Ca4Cd3AuZn8 (Cm)

Ca4Cd3AuZn8 was modelled from CaAuZn2 (Cmcm) by replacing 75% of the Au by Cd in an ordered pattern.

Method
The geometry is from PBEsol (VASP, 450 eV cutoff) under symmetry constraints. Values from the machine-learned potential MACE-MPA-0 follow a separate relaxation.

Computing times, on virtual CPUs of a shared Intel Xeon server
Method | k-points | One run
PBEsol (VASP) | 7×5×5 | 3.2 min on 8 CPUs
MACE-MPA-0 | n/a | under 1 s on 1 CPU
One run is the wall time to compute the 16-atom cell from scratch, at fixed geometry with those k-points, plus any analysis of its bands, orbitals and charges, which differs between methods.

The density of states is a broadened average over interpolated bands, and can be 20% or more from the value at the Fermi level itself.

Structure
The crystal is monoclinic (Cm). Its primitive cell in POSCAR format:
Ca4Cd3AuZn8
1.0
2.3068 -5.1907 0
4.6217 0.0037 6.6458
-4.6217 -0.0037 6.6458
Ca Zn Cd Au
4 8 3 1
Direct
0.8151 0.1727 0.08
0.8151 0.67 0.5773
0.1751 0.8332 0.9168
0.1921 0.3237 0.4263
0.2449 0.2144 0.8396
0.222 0.7277 0.3373
0.7609 0.7857 0.153
0.7729 0.2702 0.6682
0.7609 0.597 0.9643
0.7729 0.0818 0.4798
0.222 0.4127 0.0223
0.2449 0.9104 0.5356
0.4096 0.521 0.7262
0.4096 0.0238 0.229
0.5889 0.479 0.271
0.5931 0.9768 0.7732

Stability
At 0 K, MACE-MPA-0 finds no imaginary vibration in a supercell of 32 atoms. Its PBEsol energy of mixing from CaAuZn2 and CaCdZn2 in the Cmcm structure is +7 meV/atom.

Properties
Formation energy (eV/atom): PBEsol gives −0.283, MACE-MPA-0 gives −0.305
Volume per atom (Å³): PBEsol gives 19.94, MACE-MPA-0 gives 21.06
Bulk modulus (GPa): MACE-MPA-0 gives 45
Density of states within 0.4 eV of E_F (states/eV per atom): PBEsol gives 0.53

It has no band gap in PBEsol.